Relaxed structures: Sb2S3

In Sb2S3, one Sb atom in 16 (3-fold site) was replaced by Cd, Hf or Hg. All runs used one cell of 40 atoms, in which the atoms and the lattice relaxed.

Cd substituting for Sb (3-fold site) in Sb2S3 (Pnma), 1 in 16, relaxed in r2SCAN+D3(BJ):
40
Lattice="7.6831 0 0 0 -11.5461 -0.005 -3.8415 -0.0044 -10.9212" pbc="T T T"
Sb 3.842 -10.417 -10.753
S 0 -4.291 -10.586
S 3.842 -4.313 -10.602
S 0 -8.08 -9.908
S 3.842 -8.115 -9.892
Sb -1.921 -3.182 -9.354
Sb 1.921 -3.182 -9.354
S -1.96 -11.049 -9.162
S 1.96 -11.049 -9.162
S -1.925 -5.255 -7.9
S 1.925 -5.255 -7.9
Sb -1.935 -8.971 -7.669
Sb 1.935 -8.971 -7.669
S 0 -2.36 -7.159
S 3.842 -2.365 -7.146
S 0 -10.157 -6.506
S 3.842 -10.029 -6.292
Sb 0 -4.662 -6.184
Sb 3.842 -4.62 -6.138
Sb 1.917 -1.196 -5.406
Sb 5.766 -1.196 -5.406
S -1.835 -7.258 -5.306
S 1.835 -7.258 -5.306
S 1.931 -3.453 -4.402
S 5.752 -3.453 -4.402
Sb 0 -8.36 -4.119
Cd 3.842 -8.36 -4.004
S 0 -0.536 -3.691
S 3.842 -0.534 -3.68
S 0 -6.308 -2.539
S 3.842 -6.184 -2.462
Sb 0 -2.583 -2.182
Sb 3.842 -2.607 -2.204
S 2.051 -9.193 -1.839
S 5.632 -9.193 -1.839
S 1.921 -1.456 -0.972
S 5.762 -1.456 -0.972
Sb 1.961 -6.927 -0.856
Sb 5.723 -6.927 -0.856
Sb 3.842 -10.25 -0.144

Cd substituting for Sb (3-fold site) in Sb2S3 (Pnma), 1 in 16, relaxed in rVV10:
40
Lattice="7.8658 0 0 0 -11.6579 0.0244 -3.9329 0.0234 -10.998" pbc="T T T"
Sb 3.933 -10.496 -10.851
S 0 -4.311 -10.679
S 3.933 -4.328 -10.698
S 3.933 -8.165 -9.901
S 0 -8.141 -9.893
Sb -1.964 -3.167 -9.42
Sb 1.964 -3.167 -9.42
S -2.015 -11.177 -9.212
S 2.015 -11.177 -9.212
S -1.974 -5.325 -7.974
S 1.974 -5.325 -7.974
Sb -1.979 -9.045 -7.704
Sb 1.979 -9.045 -7.704
S 3.933 -2.356 -7.224
S 0 -2.349 -7.237
S 0 -10.252 -6.501
S 3.933 -10.121 -6.271
Sb 0 -4.708 -6.236
Sb 3.933 -4.668 -6.212
Sb 1.962 -1.166 -5.416
Sb 5.904 -1.166 -5.416
S -1.862 -7.279 -5.331
S 1.862 -7.279 -5.331
S 1.972 -3.482 -4.408
S 5.893 -3.482 -4.408
Sb 0 -8.444 -4.125
Cd 3.933 -8.422 -4.042
S 0 -0.483 -3.691
S 3.933 -0.497 -3.678
S 0 -6.317 -2.517
S 3.933 -6.222 -2.469
Sb 3.933 -2.66 -2.214
Sb 0 -2.628 -2.186
S 2.093 -9.286 -1.836
S 5.772 -9.286 -1.836
S 1.967 -1.464 -0.956
S 5.899 -1.464 -0.956
Sb 2.002 -6.974 -0.831
Sb 5.864 -6.974 -0.831
Sb 3.933 -10.385 -0.093

Hf substituting for Sb (3-fold site) in Sb2S3 (Pnma), 1 in 16, relaxed in r2SCAN+D3(BJ):
40
Lattice="7.8373 0 0 0 -11.1937 0.0038 -3.9187 0.0034 -10.8844" pbc="T T T"
Sb 3.919 -10.148 -10.73
S 0 -4.168 -10.579
S 3.919 -4.19 -10.49
S 3.919 -7.805 -10.064
S 0 -7.804 -9.958
Sb -2.009 -3.056 -9.235
Sb 2.009 -3.056 -9.235
S -2.009 -10.672 -9.147
S 2.009 -10.672 -9.147
S -1.896 -5.103 -7.8
S 1.896 -5.103 -7.8
Sb -1.955 -8.538 -7.663
Sb 1.955 -8.538 -7.663
S 3.919 -2.231 -7.177
S 0 -2.182 -7.105
S 0 -9.763 -6.605
S 3.919 -9.658 -6.426
Sb 0 -4.445 -6.13
Sb 3.919 -4.393 -5.969
Sb 1.95 -0.991 -5.354
Sb 5.888 -0.991 -5.354
S 2.049 -7.259 -5.107
S 5.788 -7.259 -5.107
S 2.043 -3.257 -4.4
S 5.794 -3.257 -4.4
Hf 3.919 -8.554 -3.955
Sb 0 -8.259 -4.022
S 0 -0.484 -3.67
S 3.919 -0.068 -3.701
S 3.919 -6.201 -2.666
S 0 -6.138 -2.598
Sb 0 -2.571 -2.095
S 2.15 -8.985 -1.957
S 5.688 -8.985 -1.957
Sb 3.919 -2.71 -1.824
Sb 2.01 -6.705 -0.955
Sb 5.828 -6.705 -0.955
S 1.944 -1.425 -0.972
S 5.893 -1.425 -0.972
Sb 3.919 -10.051 -0.049

Hf substituting for Sb (3-fold site) in Sb2S3 (Pnma), 1 in 16, relaxed in rVV10:
40
Lattice="7.9901 0 0 0 -11.2962 -0.0393 -3.995 -0.0385 -11.0021" pbc="T T T"
Sb 0 -10.215 -10.995
Sb 3.995 -10.287 -10.866
S 0 -4.253 -10.771
S 3.995 -4.308 -10.655
S 3.995 -7.909 -10.137
S 0 -7.907 -10.036
Sb -2.041 -3.137 -9.405
Sb 2.041 -3.137 -9.405
S -2.047 -10.846 -9.244
S 2.047 -10.846 -9.244
S -1.94 -5.234 -7.903
S 1.94 -5.234 -7.903
Sb -1.998 -8.612 -7.774
Sb 1.998 -8.612 -7.774
S 3.995 -2.28 -7.285
S 0 -2.239 -7.225
S 0 -9.86 -6.67
S 3.995 -9.769 -6.49
Sb 0 -4.545 -6.205
Sb 3.995 -4.508 -6.089
Sb 1.987 -1.035 -5.452
Sb 6.003 -1.035 -5.452
S 2.106 -7.318 -5.171
S 5.884 -7.318 -5.171
S 2.068 -3.333 -4.429
S 5.922 -3.333 -4.429
Sb 0 -8.359 -4.071
Hf 3.995 -8.639 -4.013
S 0 -0.455 -3.745
S 3.995 -0.103 -3.742
S 3.995 -6.232 -2.724
S 0 -6.145 -2.649
Sb 0 -2.592 -2.176
S 2.188 -9.074 -2.018
S 5.802 -9.074 -2.018
Sb 3.995 -2.643 -1.963
Sb 2.048 -6.746 -0.996
Sb 5.942 -6.746 -0.996
S 1.967 -1.413 -0.979
S 6.023 -1.413 -0.979

Hg substituting for Sb (3-fold site) in Sb2S3 (Pnma), 1 in 16, spin-polarized, relaxed in r2SCAN+D3(BJ):
40
Lattice="7.7387 0 0 0 -11.5192 0.1072 -3.8693 0.1051 -10.9967" pbc="T T T"
Sb 3.869 -10.311 -10.771
S 0 -4.192 -10.674
S 3.869 -4.175 -10.677
S 3.869 -8.003 -9.863
S 0 -8.031 -9.781
Sb -1.927 -3.077 -9.439
Sb 1.927 -3.077 -9.439
S -2.015 -10.948 -9.062
S 2.015 -10.948 -9.062
S -1.938 -5.144 -7.966
S 1.938 -5.144 -7.966
Sb -1.912 -8.872 -7.668
Sb 1.912 -8.872 -7.668
S 0 -2.203 -7.204
S 3.869 -2.25 -7.201
S 0 -10.022 -6.437
Sb 0 -4.509 -6.242
Sb 3.869 -4.509 -6.245
S 3.869 -9.83 -6.146
Sb 1.926 -1.118 -5.43
Sb 5.812 -1.118 -5.43
S -1.693 -7.038 -5.261
S 1.693 -7.038 -5.261
S 1.941 -3.393 -4.475
S 5.798 -3.393 -4.475
Hg 3.869 -8.019 -4.283
Sb 0 -8.296 -4.044
S 0 -0.501 -3.705
S 3.869 -0.506 -3.691
S 3.869 -6.374 -2.379
S 0 -6.351 -2.322
Sb 3.869 -2.576 -2.254
Sb 0 -2.568 -2.215
S 2.006 -9.286 -1.585
S 5.733 -9.286 -1.585
S 1.937 -1.476 -0.983
S 5.802 -1.476 -0.983
Sb 1.943 -7.007 -0.681
Sb 5.796 -7.007 -0.681
Sb 3.869 -10.304 0.027

Hg substituting for Sb (3-fold site) in Sb2S3 (Pnma), 1 in 16, spin-polarized, relaxed in rVV10:
40
Lattice="7.9092 0 0 0 -11.6207 0.1141 -3.9546 0.112 -11.0672" pbc="T T T"
Sb 3.955 -10.402 -10.852
S 0 -4.239 -10.758
S 3.955 -4.21 -10.762
S 3.955 -8.058 -9.884
S 0 -8.08 -9.819
Sb -1.968 -3.078 -9.497
Sb 1.968 -3.078 -9.497
S -2.058 -11.086 -9.134
S 2.058 -11.086 -9.134
S -1.985 -5.235 -8.03
S 1.985 -5.235 -8.03
Sb -1.952 -8.954 -7.71
Sb 1.952 -8.954 -7.71
S 3.955 -2.262 -7.28
S 0 -2.216 -7.282
S 0 -10.144 -6.457
Sb 0 -4.578 -6.284
Sb 3.955 -4.574 -6.308
S 3.955 -9.938 -6.152
Sb 1.966 -1.106 -5.44
Sb 5.944 -1.106 -5.44
S -1.736 -7.101 -5.312
S 1.736 -7.101 -5.312
S 1.981 -3.431 -4.464
S 5.928 -3.431 -4.464
Hg 3.955 -8.133 -4.228
Sb 0 -8.383 -4.067
S 0 -0.456 -3.706
S 3.955 -0.468 -3.693
S 0 -6.344 -2.354
S 3.955 -6.338 -2.392
Sb 3.955 -2.619 -2.262
Sb 0 -2.612 -2.215
S 2.055 -9.343 -1.643
S 5.854 -9.343 -1.643
S 1.98 -1.479 -0.964
S 5.929 -1.479 -0.964
Sb 1.979 -7.029 -0.685
Sb 5.93 -7.029 -0.685
Sb 3.955 -10.4 0.012
